Computed properties of TlNbSn2 (P63mc)

This crystal was built from InVGe2 (P63mc; itself made from SiC by substitution) by replacing V by Nb, then replacing In by Tl, then replacing Ge by Sn.

Structure relaxed by PBE in the program VASP. Relaxed separately: the machine-learned potential PET-MAD-S 1.6.

Computing times, on virtual CPUs of a shared server
Method | k-points | One run
PBE (VASP) | 12×12×2 | 2.9 min on 2 CPUs
r2SCAN (VASP) | 12×12×2 | 12 min on 4 CPUs
PET-MAD-S 1.6 | n/a | under 1 s on 1 CPU
One run is the wall time to compute the 8-atom cell from scratch, at fixed geometry with those k-points, plus any analysis of its bands, orbitals and charges, which differs between methods.

The cell's proportions changed by 40% as it relaxed. A machine-learned potential finds that this structure, once disturbed, distorts and gains at least 82 meV per atom. The density of states is a broadened average over interpolated bands, and can be 20% or more from the value at the Fermi level itself.

Formation energy (eV/atom): PBE gives 0.262, PET-MAD-S 1.6 gives 0.313
Volume per atom (Å³): PBE gives 24.25, PET-MAD-S 1.6 gives 23.70
Density of states at E_F (states/eV per atom): PBE gives 0.57

It has no band gap in PBE, and the states at the Fermi level are mainly Nb d and Sn p.

At 0 K, PET-MAD-S 1.6 finds it unstable, with imaginary vibration at the zone centre (down to 40i cm⁻¹). In PBE it is unstable against its elements.

The crystal is hexagonal (P63mc). Its primitive cell in fractional coordinates:
a, b, c = 3.228, 3.228, 21.507 Å; α, β, γ = 90°, 90°, 120°
Nb 0.6667 0.3333 0.0299
Nb 0.3333 0.6667 0.5299
Sn 0.6667 0.3333 0.7811
Sn 0.3333 0.6667 0.2811
Sn 0 0 0.4204
Sn 0 0 0.9204
Tl 0 0 0.6446
Tl 0 0 0.1446